Relaxed structures: NbN

A uniaxial stress strained NbN along [1-100]. Positive strain is tensile. The atoms and the rest of the lattice relaxed, so that the only stress is the imposed one.

NbN (P-6m2), +1% uniaxial strain along [1-100], relaxed in PBEsol (Quantum ESPRESSO):
{"group": "Amm2", "cell": {"a": 2.852, "b": 2.924, "c": 5.132}, "sites": [["N", "2a", 0, 0, 0.6663], ["Nb", "2b", 0.5, 0, 0.3337]]}

NbN (P-6m2), +2% uniaxial strain along [1-100], relaxed in PBEsol (Quantum ESPRESSO):
{"group": "Amm2", "cell": {"a": 2.848, "b": 2.916, "c": 5.183}, "sites": [["N", "2a", 0, 0, 0.6661], ["Nb", "2b", 0.5, 0, 0.3339]]}

NbN (P-6m2), +3% uniaxial strain along [1-100], relaxed in PBEsol (Quantum ESPRESSO):
{"group": "Amm2", "cell": {"a": 2.845, "b": 2.908, "c": 5.234}, "sites": [["N", "2a", 0, 0, 0.6659], ["Nb", "2b", 0.5, 0, 0.3341]]}

NbN (P-6m2), +3% uniaxial strain along [1-100], other dimensions held, relaxed in PBEsol (Quantum ESPRESSO):
{"group": "Amm2", "cell": {"a": 2.856, "b": 2.934, "c": 5.234}, "sites": [["N", "2a", 0, 0, 0.6661], ["Nb", "2b", 0.5, 0, 0.3339]]}
